Relaxed structures: WTa5Al2

In WTa5Al2, every Al atom was replaced by Ti or Ag. Each began in the structure of WTa5Al2, and the atoms and the lattice relaxed within its symmetry.

WTa5Al2 (P-4m2), relaxed in rMS-RPBEl (VASP):
{"group": "P-4m2", "cell": {"a": 5.132, "c": 5.139}, "sites": [["Al", "2g", 0, 0.5, 0.7509], ["Ta", "1d", 0, 0, 0.5], ["Ta", "4k", 0.2498, 0.5, 0.2464], ["W", "1a", 0, 0, 0]]}

WTa5Al2 (P-4m2), relaxed in HISS (our DFT code):
{"group": "P-4m2", "cell": {"a": 5.116, "c": 5.178}, "sites": [["Al", "2g", 0, 0.5, 0.7492], ["Ta", "1d", 0, 0, 0.5], ["Ta", "4k", 0.2467, 0.5, 0.2451], ["W", "1a", 0, 0, 0]]}

WTa5Al2 (P-4m2), relaxed in LDA (SIESTA):
{"group": "P-4m2", "cell": {"a": 5.067, "c": 5.073}, "sites": [["Al", "2g", 0, 0.5, 0.7504], ["Ta", "1d", 0, 0, 0.5], ["Ta", "4k", 0.2497, 0.5, 0.2466], ["W", "1a", 0, 0, 0]]}

WTa5Ti2 (P-4m2), relaxed in PBEsol (our DFT code):
{"group": "P-4m2", "cell": {"a": 5.181, "c": 5.157}, "sites": [["Ta", "1d", 0, 0, 0.5], ["Ta", "4k", 0.2499, 0.5, 0.2468], ["Ti", "2g", 0, 0.5, 0.7489], ["W", "1a", 0, 0, 0]]}

WTa5Ti2 (P-4m2), relaxed in HSE06 (our DFT code):
{"group": "P-4m2", "cell": {"a": 5.216, "c": 5.185}, "sites": [["Ta", "1d", 0, 0, 0.5], ["Ta", "4k", 0.2503, 0.5, 0.2453], ["Ti", "2g", 0, 0.5, 0.7467], ["W", "1a", 0, 0, 0]]}

WTa5Ti2 (P-4m2), relaxed in LDA (SIESTA):
{"group": "P-4m2", "cell": {"a": 5.133, "c": 5.12}, "sites": [["Ta", "1d", 0, 0, 0.5], ["Ta", "4k", 0.2498, 0.5, 0.2465], ["Ti", "2g", 0, 0.5, 0.7484], ["W", "1a", 0, 0, 0]]}

WTa5Ag2 (P-4m2), relaxed in PBEsol (our DFT code):
{"group": "P-4m2", "cell": {"a": 5.162, "c": 5.128}, "sites": [["Ag", "2g", 0, 0.5, 0.7465], ["Ta", "1d", 0, 0, 0.5], ["Ta", "4k", 0.2508, 0.5, 0.2436], ["W", "1a", 0, 0, 0]]}

WTa5Ag2 (P-4m2), relaxed in rMS-RPBEl (VASP):
{"group": "P-4m2", "cell": {"a": 5.181, "c": 5.148}, "sites": [["Ag", "2g", 0, 0.5, 0.7462], ["Ta", "1d", 0, 0, 0.5], ["Ta", "4k", 0.2509, 0.5, 0.243], ["W", "1a", 0, 0, 0]]}

WTa5Ag2 (P-4m2), relaxed in HSE06 (our DFT code):
{"group": "P-4m2", "cell": {"a": 5.209, "c": 5.142}, "sites": [["Ag", "2g", 0, 0.5, 0.7468], ["Ta", "1d", 0, 0, 0.5], ["Ta", "4k", 0.2527, 0.5, 0.2433], ["W", "1a", 0, 0, 0]]}

WTa5Ag2 (P-4m2), relaxed in HISS (our DFT code):
{"group": "P-4m2", "cell": {"a": 5.199, "c": 5.145}, "sites": [["Ag", "2g", 0, 0.5, 0.7462], ["Ta", "1d", 0, 0, 0.5], ["Ta", "4k", 0.2516, 0.5, 0.2426], ["W", "1a", 0, 0, 0]]}

WTa5Ag2 (P-4m2), relaxed in LDA (SIESTA):
{"group": "P-4m2", "cell": {"a": 5.119, "c": 5.091}, "sites": [["Ag", "2g", 0, 0.5, 0.7463], ["Ta", "1d", 0, 0, 0.5], ["Ta", "4k", 0.2508, 0.5, 0.2438], ["W", "1a", 0, 0, 0]]}
